Relaxed structures: MnFeSi2

In MnFeSi2, one Fe atom in 8 was replaced by Co, Zn or Ru. All runs used one cell of 32 atoms, in which the atoms and the lattice relaxed.

MnFeSi2 (P4/mmm), relaxed in r2SCAN+rVV10:
{"group": "P4/mmm", "cell": {"a": 3.879, "c": 2.732}, "sites": [["Fe", "1c", 0.5, 0.5, 0], ["Mn", "1a", 0, 0, 0], ["Si", "2e", 0, 0.5, 0.5]]}

MnFeSi2 (P4/mmm), relaxed in HSE06:
{"group": "P4/mmm", "cell": {"a": 3.858, "c": 2.732}, "sites": [["Fe", "1c", 0.5, 0.5, 0], ["Mn", "1a", 0, 0, 0], ["Si", "2e", 0, 0.5, 0.5]]}

MnFeSi2 (P4/mmm), relaxed in HSE12s:
{"group": "P4/mmm", "cell": {"a": 3.837, "c": 2.723}, "sites": [["Fe", "1c", 0.5, 0.5, 0], ["Mn", "1a", 0, 0, 0], ["Si", "2e", 0, 0.5, 0.5]]}

Co substituting for Fe in MnFeSi2 (P4/mmm), 1 in 8, relaxed in r2SCAN:
{"group": "I4/mmm", "cell": {"a": 7.769, "c": 10.953}, "sites": [["Co", "2b", 0, 0, 0.5], ["Fe", "2a", 0, 0, 0], ["Fe", "4c", 0, 0.5, 0], ["Fe", "4d", 0, 0.5, 0.25], ["Fe", "4e", 0, 0, 0.2506], ["Mn", "8f", 0.25, 0.25, 0.25], ["Mn", "8h", 0.2486, 0.2486, 0.5], ["Si", "16n", 0, 0.2498, 0.1246], ["Si", "16n", 0, 0.2522, 0.3739]]}

Co substituting for Fe in MnFeSi2 (P4/mmm), 1 in 8, relaxed in PBEsol:
{"group": "I4/mmm", "cell": {"a": 7.778, "c": 10.971}, "sites": [["Co", "2b", 0, 0, 0.5], ["Fe", "2a", 0, 0, 0], ["Fe", "4c", 0, 0.5, 0], ["Fe", "4d", 0, 0.5, 0.25], ["Fe", "4e", 0, 0, 0.2504], ["Mn", "8f", 0.25, 0.25, 0.25], ["Mn", "8h", 0.2488, 0.2488, 0.5], ["Si", "16n", 0, 0.2498, 0.1246], ["Si", "16n", 0, 0.2519, 0.374]]}

Co substituting for Fe in MnFeSi2 (P4/mmm), 1 in 8, relaxed in r2SCAN+rVV10:
{"group": "I4/mmm", "cell": {"a": 7.756, "c": 10.933}, "sites": [["Co", "2b", 0, 0, 0.5], ["Fe", "2a", 0, 0, 0], ["Fe", "4c", 0, 0.5, 0], ["Fe", "4d", 0, 0.5, 0.25], ["Fe", "4e", 0, 0, 0.2506], ["Mn", "8f", 0.25, 0.25, 0.25], ["Mn", "8h", 0.2486, 0.2486, 0.5], ["Si", "16n", 0, 0.2498, 0.1246], ["Si", "16n", 0, 0.2522, 0.3739]]}

Co substituting for Fe in MnFeSi2 (P4/mmm), 1 in 8, relaxed in HSE06:
{"group": "I4/mmm", "cell": {"a": 7.71, "c": 10.946}, "sites": [["Co", "2a", 0, 0, 0], ["Fe", "2b", 0, 0, 0.5], ["Fe", "4c", 0, 0.5, 0], ["Fe", "4d", 0, 0.5, 0.25], ["Fe", "4e", 0, 0, 0.2489], ["Mn", "8f", 0.25, 0.25, 0.25], ["Mn", "8h", 0.2473, 0.2473, 0], ["Si", "16n", 0, 0.2498, 0.3754], ["Si", "16n", 0, 0.2536, 0.1271]]}

Co substituting for Fe in MnFeSi2 (P4/mmm), 1 in 8, relaxed in HSE12s:
{"group": "I4/mmm", "cell": {"a": 7.671, "c": 10.887}, "sites": [["Co", "2a", 0, 0, 0], ["Fe", "2b", 0, 0, 0.5], ["Fe", "4c", 0, 0.5, 0], ["Fe", "4d", 0, 0.5, 0.25], ["Fe", "4e", 0, 0, 0.2485], ["Mn", "8f", 0.25, 0.25, 0.25], ["Mn", "8h", 0.2475, 0.2475, 0], ["Si", "16n", 0, 0.2497, 0.3753], ["Si", "16n", 0, 0.2537, 0.127]]}

Zn substituting for Fe in MnFeSi2 (P4/mmm), 1 in 8, relaxed in r2SCAN:
{"group": "I4/mmm", "cell": {"a": 7.789, "c": 11.106}, "sites": [["Fe", "2b", 0, 0, 0.5], ["Fe", "4c", 0, 0.5, 0], ["Fe", "4d", 0, 0.5, 0.25], ["Fe", "4e", 0, 0, 0.2524], ["Mn", "8f", 0.25, 0.25, 0.25], ["Mn", "8h", 0.2431, 0.2431, 0], ["Si", "16n", 0, 0.2491, 0.3767], ["Si", "16n", 0, 0.262, 0.133], ["Zn", "2a", 0, 0, 0]]}

Zn substituting for Fe in MnFeSi2 (P4/mmm), 1 in 8, relaxed in PBEsol:
{"group": "I4/mmm", "cell": {"a": 7.793, "c": 11.118}, "sites": [["Fe", "2b", 0, 0, 0.5], ["Fe", "4c", 0, 0.5, 0], ["Fe", "4d", 0, 0.5, 0.25], ["Fe", "4e", 0, 0, 0.253], ["Mn", "8f", 0.25, 0.25, 0.25], ["Mn", "8h", 0.2436, 0.2436, 0], ["Si", "16n", 0, 0.2489, 0.3769], ["Si", "16n", 0, 0.2607, 0.1324], ["Zn", "2a", 0, 0, 0]]}

Zn substituting for Fe in MnFeSi2 (P4/mmm), 1 in 8, relaxed in r2SCAN+rVV10:
{"group": "I4/mmm", "cell": {"a": 7.776, "c": 11.083}, "sites": [["Fe", "2b", 0, 0, 0.5], ["Fe", "4c", 0, 0.5, 0], ["Fe", "4d", 0, 0.5, 0.25], ["Fe", "4e", 0, 0, 0.2521], ["Mn", "8f", 0.25, 0.25, 0.25], ["Mn", "8h", 0.2432, 0.2432, 0], ["Si", "16n", 0, 0.2491, 0.3767], ["Si", "16n", 0, 0.2618, 0.1328], ["Zn", "2a", 0, 0, 0]]}

Zn substituting for Fe in MnFeSi2 (P4/mmm), 1 in 8, relaxed in HSE06:
{"group": "I4/mmm", "cell": {"a": 7.739, "c": 11.057}, "sites": [["Fe", "2b", 0, 0, 0.5], ["Fe", "4c", 0, 0.5, 0], ["Fe", "4d", 0, 0.5, 0.25], ["Fe", "4e", 0, 0, 0.2543], ["Mn", "8f", 0.25, 0.25, 0.25], ["Mn", "8h", 0.2412, 0.2412, 0], ["Si", "16n", 0, 0.2491, 0.3767], ["Si", "16n", 0, 0.2641, 0.1341], ["Zn", "2a", 0, 0, 0]]}

Zn substituting for Fe in MnFeSi2 (P4/mmm), 1 in 8, relaxed in HSE12s:
{"group": "I4/mmm", "cell": {"a": 7.706, "c": 11.0}, "sites": [["Fe", "2b", 0, 0, 0.5], ["Fe", "4c", 0, 0.5, 0], ["Fe", "4d", 0, 0.5, 0.25], ["Fe", "4e", 0, 0, 0.2535], ["Mn", "8f", 0.25, 0.25, 0.25], ["Mn", "8h", 0.2419, 0.2419, 0], ["Si", "16n", 0, 0.2485, 0.3768], ["Si", "16n", 0, 0.2653, 0.134], ["Zn", "2a", 0, 0, 0]]}

Ru substituting for Fe in MnFeSi2 (P4/mmm), 1 in 8, relaxed in r2SCAN:
{"group": "I4/mmm", "cell": {"a": 7.814, "c": 11.004}, "sites": [["Fe", "2a", 0, 0, 0], ["Fe", "4c", 0, 0.5, 0], ["Fe", "4d", 0, 0.5, 0.25], ["Fe", "4e", 0, 0, 0.2488], ["Mn", "8f", 0.25, 0.25, 0.25], ["Mn", "8h", 0.2486, 0.2486, 0], ["Ru", "2b", 0, 0, 0.5], ["Si", "16n", 0, 0.2492, 0.1249], ["Si", "16n", 0, 0.2565, 0.3719]]}

Ru substituting for Fe in MnFeSi2 (P4/mmm), 1 in 8, relaxed in PBEsol:
{"group": "I4/mmm", "cell": {"a": 7.818, "c": 11.014}, "sites": [["Fe", "2a", 0, 0, 0], ["Fe", "4c", 0, 0.5, 0], ["Fe", "4d", 0, 0.5, 0.25], ["Fe", "4e", 0, 0, 0.249], ["Mn", "8f", 0.25, 0.25, 0.25], ["Mn", "8h", 0.2487, 0.2487, 0], ["Ru", "2b", 0, 0, 0.5], ["Si", "16n", 0, 0.2491, 0.1249], ["Si", "16n", 0, 0.2561, 0.3722]]}

Ru substituting for Fe in MnFeSi2 (P4/mmm), 1 in 8, relaxed in r2SCAN+rVV10:
{"group": "I4/mmm", "cell": {"a": 7.8, "c": 10.985}, "sites": [["Fe", "2a", 0, 0, 0], ["Fe", "4c", 0, 0.5, 0], ["Fe", "4d", 0, 0.5, 0.25], ["Fe", "4e", 0, 0, 0.2489], ["Mn", "8f", 0.25, 0.25, 0.25], ["Mn", "8h", 0.2486, 0.2486, 0], ["Ru", "2b", 0, 0, 0.5], ["Si", "16n", 0, 0.2492, 0.1249], ["Si", "16n", 0, 0.2565, 0.3719]]}

Ru substituting for Fe in MnFeSi2 (P4/mmm), 1 in 8, relaxed in HSE06:
{"group": "I4/mmm", "cell": {"a": 7.762, "c": 10.954}, "sites": [["Fe", "2a", 0, 0, 0], ["Fe", "4c", 0, 0.5, 0], ["Fe", "4d", 0, 0.5, 0.25], ["Fe", "4e", 0, 0, 0.2484], ["Mn", "8f", 0.25, 0.25, 0.25], ["Mn", "8h", 0.2486, 0.2486, 0], ["Ru", "2b", 0, 0, 0.5], ["Si", "16n", 0, 0.2491, 0.1242], ["Si", "16n", 0, 0.2581, 0.3717]]}

Ru substituting for Fe in MnFeSi2 (P4/mmm), 1 in 8, relaxed in HSE12s:
{"group": "I4/mmm", "cell": {"a": 7.721, "c": 10.936}, "sites": [["Fe", "2b", 0, 0, 0.5], ["Fe", "4c", 0, 0.5, 0], ["Fe", "4d", 0, 0.5, 0.25], ["Fe", "4e", 0, 0, 0.2517], ["Mn", "8f", 0.25, 0.25, 0.25], ["Mn", "8h", 0.2483, 0.2483, 0.5], ["Ru", "2a", 0, 0, 0], ["Si", "16n", 0, 0.2481, 0.3758], ["Si", "16n", 0, 0.2582, 0.1285]]}
